Relaxed structures: Pt7Ni2

Films of Pt7Ni2 with (11-20) faces were cut to different thicknesses. Each has the bulk's composition, and bare surfaces. Indices refer to the conventional cell of the ordered crystal (P-31m). On the cubic axes of the simpler crystal in which Ni and Pt aren't told apart, (11-20) is of the type {211}. The in-plane lattice was held at the bulk's, and all atoms relaxed.

The (11-20) surface of Pt7Ni2 (P-31m), 4.7 Å film, spin-polarized, relaxed in r2SCAN:
18
Lattice="6.6539 0 0 0 8.2593 0 0 0 16.9462" pbc="T T F"
Pt 1.838 2.707 6.755
Pt 1.838 5.552 6.755
Pt 1.817 0 7.013
Ni 6.436 1.478 7.417
Pt 6.429 4.13 7.407
Ni 6.436 6.782 7.417
Pt 4.251 2.71 7.67
Pt 4.251 5.549 7.67
Pt 4.404 0 7.822
Pt 2.25 4.13 9.124
Pt 2.402 1.419 9.276
Pt 2.402 6.84 9.276
Pt 0.224 0 9.539
Ni 0.218 2.652 9.529
Ni 0.218 5.607 9.529
Pt 4.837 4.13 9.933
Pt 4.816 1.423 10.191
Pt 4.816 6.837 10.191

The (11-20) surface of Pt7Ni2 (P-31m), 4.7 Å film, spin-polarized, relaxed in PBEsol:
18
Lattice="6.6253 0 0 0 8.1698 0 0 0 16.9462" pbc="T T F"
Pt 1.793 2.662 6.845
Pt 1.793 5.508 6.845
Pt 1.746 0 7.028
Ni 6.348 1.446 7.435
Pt 6.372 4.085 7.424
Ni 6.348 6.724 7.435
Pt 4.305 0 7.744
Pt 4.201 2.687 7.66
Pt 4.201 5.483 7.66
Pt 2.32 4.085 9.203
Pt 2.424 1.398 9.286
Pt 2.424 6.772 9.286
Pt 0.254 0 9.522
Ni 0.277 2.639 9.511
Ni 0.277 5.531 9.511
Pt 4.879 4.085 9.919
Pt 4.833 1.423 10.101
Pt 4.833 6.747 10.101

The (11-20) surface of Pt7Ni2 (P-31m), 7.1 Å film, spin-polarized, relaxed in PBEsol:
27
Lattice="6.6253 0 0 0 8.1698 0 0 0 19.3034" pbc="T T F"
Pt 1.964 0 6.717
Pt 2.008 2.7 6.66
Pt 2.008 5.47 6.66
Pt 6.531 4.085 7.397
Ni 6.552 1.408 7.459
Ni 6.552 6.762 7.459
Pt 4.435 0 7.888
Pt 4.375 2.701 7.876
Pt 4.375 5.469 7.876
Pt 2.155 1.39 8.984
Pt 2.129 4.085 9.013
Pt 2.155 6.78 8.984
Pt 0 0 9.652
Ni 0 2.713 9.652
Ni 0 5.457 9.652
Pt 4.471 1.39 10.319
Pt 4.497 4.085 10.291
Pt 4.471 6.78 10.319
Pt 2.19 0 11.415
Pt 2.25 2.701 11.428
Pt 2.25 5.469 11.428
Ni 0.074 1.408 11.845
Ni 0.074 6.762 11.845
Pt 0.094 4.085 11.907
Pt 4.661 0 12.586
Pt 4.618 2.7 12.644
Pt 4.618 5.47 12.644

The (11-20) surface of Pt7Ni2 (P-31m), 9.4 Å film, spin-polarized, relaxed in r2SCAN:
36
Lattice="6.6539 0 0 0 8.2593 0 0 0 21.6605" pbc="T T F"
Pt 2.027 0 6.61
Pt 2.086 2.745 6.611
Pt 2.086 5.514 6.611
Ni 6.644 1.399 7.339
Pt 6.614 4.13 7.302
Ni 6.644 6.861 7.339
Pt 4.537 0 7.916
Pt 4.496 2.728 7.961
Pt 4.496 5.532 7.961
Pt 2.197 1.382 8.897
Pt 2.197 6.878 8.897
Pt 2.167 4.13 8.96
Pt 6.642 0 9.624
Ni 6.65 2.749 9.648
Ni 6.65 5.51 9.648
Pt 4.518 1.409 10.41
Pt 4.538 4.13 10.379
Pt 4.518 6.85 10.41
Pt 2.116 0 11.281
Pt 2.136 2.72 11.25
Pt 2.136 5.539 11.25
Ni 0.004 1.381 12.013
Pt 0.012 4.13 12.037
Ni 0.004 6.879 12.013
Pt 4.487 0 12.701
Pt 4.457 2.748 12.764
Pt 4.457 5.511 12.764
Pt 2.158 1.402 13.7
Pt 2.117 4.13 13.744
Pt 2.158 6.857 13.7
Ni 0.01 2.731 14.321
Ni 0.01 5.528 14.321
Pt 0.04 0 14.358
Pt 4.568 1.384 15.05
Pt 4.568 6.875 15.05
Pt 4.627 4.13 15.05

The (11-20) surface of Pt7Ni2 (P-31m), 9.4 Å film, spin-polarized, relaxed in PBEsol:
36
Lattice="6.6253 0 0 0 8.1698 0 0 0 21.6605" pbc="T T F"
Pt 1.973 0 6.686
Pt 2.029 2.704 6.658
Pt 2.029 5.465 6.658
Pt 6.549 4.085 7.407
Ni 6.567 1.406 7.465
Ni 6.567 6.764 7.465
Pt 4.455 0 7.921
Pt 4.413 2.699 7.934
Pt 4.413 5.471 7.934
Pt 2.162 1.368 8.947
Pt 2.162 6.802 8.947
Pt 2.158 4.085 8.976
Pt 6.593 0 9.671
Ni 6.619 2.712 9.697
Ni 6.619 5.457 9.697
Pt 4.507 4.085 10.349
Pt 4.465 1.386 10.383
Pt 4.465 6.784 10.383
Pt 2.118 0 11.311
Pt 2.161 2.699 11.277
Pt 2.161 5.47 11.277
Ni 0.007 1.373 11.963
Pt 0.032 4.085 11.99
Ni 0.007 6.797 11.963
Pt 4.467 0 12.684
Pt 4.464 2.717 12.714
Pt 4.464 5.453 12.714
Pt 2.212 1.386 13.726
Pt 2.171 4.085 13.739
Pt 2.212 6.784 13.726
Ni 0.058 2.679 14.195
Ni 0.058 5.491 14.195
Pt 0.076 0 14.254
Pt 4.596 1.38 15.002
Pt 4.653 4.085 14.974
Pt 4.596 6.789 15.002
